Relaxed structures: Pd2BiSb

One point defect at a time was put into Pd2BiSb: Sb-on-Pd antisite; Sb vacancy; Sb interstitial. The perfect cell has 32 atoms. Its lattice was held, and the atoms relaxed.

Pd2BiSb (P-6m2), relaxed in PBE (VASP):
{"group": "P-6m2", "cell": {"a": 4.215, "c": 5.778}, "sites": [["Bi", "1a", 0, 0, 0], ["Pd", "2i", "2/3", "1/3", 0.2577], ["Sb", "1d", "1/3", "2/3", 0.5]]}

A neutral Sb-on-Pd antisite in Pd2BiSb (P-6m2), 32-atom cell, relaxed in PBE (VASP):
{"group": "P3m1", "cell": {"a": 8.43, "c": 11.556}, "sites": [["Bi", "1c", "2/3", "1/3", 0.0011], ["Bi", "1c", "2/3", "1/3", 0.5044], ["Bi", "3d", 0.1654, 0.3308, 0.5013], ["Bi", "3d", 0.1767, 0.3534, 0.9914], ["Pd", "1a", 0, 0, 0.3672], ["Pd", "1a", 0, 0, 0.6293], ["Pd", "1a", 0, 0, 0.8726], ["Pd", "3d", 0.0012, 0.5006, 0.6284], ["Pd", "3d", 0.0019, 0.5009, 0.1293], ["Pd", "3d", 0.006, 0.503, 0.3737], ["Pd", "3d", 0.5033, 0.0066, 0.8679], ["Sb", "1a", 0, 0, 0.1314], ["Sb", "1b", "1/3", "2/3", 0.2494], ["Sb", "1b", "1/3", "2/3", 0.7465], ["Sb", "3d", 0.3319, 0.1659, 0.7486], ["Sb", "3d", 0.3567, 0.1783, 0.2589]]}

A neutral Sb vacancy in Pd2BiSb (P-6m2), 32-atom cell, relaxed in PBE (VASP):
{"group": "P-6m2", "cell": {"a": 8.43, "c": 11.556}, "sites": [["Bi", "2h", "1/3", "2/3", 0.265], ["Bi", "6n", 0.3297, 0.1649, 0.2421], ["Pd", "2i", "2/3", "1/3", 0.1194], ["Pd", "2i", "2/3", "1/3", 0.3741], ["Pd", "6n", 0.1614, 0.3228, 0.3794], ["Pd", "6n", 0.1771, 0.3542, 0.1235], ["Sb", "1b", 0, 0, 0.5], ["Sb", "3j", 0.004, 0.502, 0], ["Sb", "3k", 0.5029, 0.0058, 0.5]]}

A neutral Sb interstitial in Pd2BiSb (P-6m2), 32-atom cell, relaxed in PBE (VASP):
33
Lattice="8.4297 0 0 -4.2148 7.3003 0 0 0 11.5563" pbc="T T T"
Pd 2.132 1.228 1.424
Pd 4.217 4.84 1.424
Pd -0.056 4.899 1.375
Sb 6.174 1.302 1.483
Pd 8.275 0.089 2.744
Sb -2.071 6.062 2.814
Sb 3.976 2.571 3.01
Sb 0.141 2.691 2.953
Sb 1.954 5.833 2.953
Pd 6.188 1.294 4.24
Pd 2.032 1.21 4.289
Pd 4.183 4.936 4.289
Pd -0.15 4.954 4.367
Bi 4.151 0.069 5.784
Bi 8.329 0.058 5.822
Bi 2.042 3.688 5.809
Bi 6.23 3.671 5.784
Pd 2.044 1.246 7.227
Pd -0.082 4.914 7.239
Pd 4.158 4.907 7.227
Pd 6.237 1.266 7.259
Sb -0.064 2.466 8.599
Sb 4.162 2.464 8.616
Sb -2.164 6.116 8.597
Sb 2.048 6.122 8.599
Pd 2.063 1.31 9.977
Pd 0.017 4.857 9.976
Pd 4.112 4.859 9.977
Pd 6.283 1.239 10.06
Bi -4.141 7.257 11.336
Bi -2.149 3.817 11.365
Bi -0.165 7.253 11.365
Bi 2.083 3.664 11.52
